Relaxed structures: Ti2CN

In Ti2CN, one Ti atom in 16 (next to 4 C and 2 N) was replaced by Zr, Sn or W. All runs used one cell of 32 atoms, in which the atoms and the lattice relaxed.

Sn substituting for Ti (next to 4 C and 2 N) in Ti2CN (P4/mmm), 1 in 16, relaxed in PBE (VASP):
{"group": "I4/mmm", "cell": {"a": 8.639, "c": 8.643}, "sites": [["C", "8i", 0, 0.2492, 0], ["C", "8j", 0, 0.2559, 0.5], ["N", "4d", 0, 0.5, 0.25], ["N", "4e", 0, 0, 0.2431], ["N", "8f", 0.25, 0.25, 0.25], ["Sn", "2b", 0, 0, 0.5], ["Ti", "2a", 0, 0, 0], ["Ti", "4c", 0, 0.5, 0], ["Ti", "8h", 0.2484, 0.2484, 0], ["Ti", "16n", 0, 0.2544, 0.2464]]}

W substituting for Ti (next to 4 C and 2 N) in Ti2CN (P4/mmm), 1 in 16, relaxed in PBE (VASP):
{"group": "I4/mmm", "cell": {"a": 8.583, "c": 8.583}, "sites": [["C", "8i", 0, 0.2509, 0], ["C", "8j", 0, 0.2501, 0.5], ["N", "4d", 0, 0.5, 0.25], ["N", "4e", 0, 0, 0.2521], ["N", "8f", 0.25, 0.25, 0.25], ["Ti", "2b", 0, 0, 0.5], ["Ti", "4c", 0, 0.5, 0], ["Ti", "8h", 0.2496, 0.2496, 0.5], ["Ti", "16n", 0, 0.2501, 0.2499], ["W", "2a", 0, 0, 0]]}
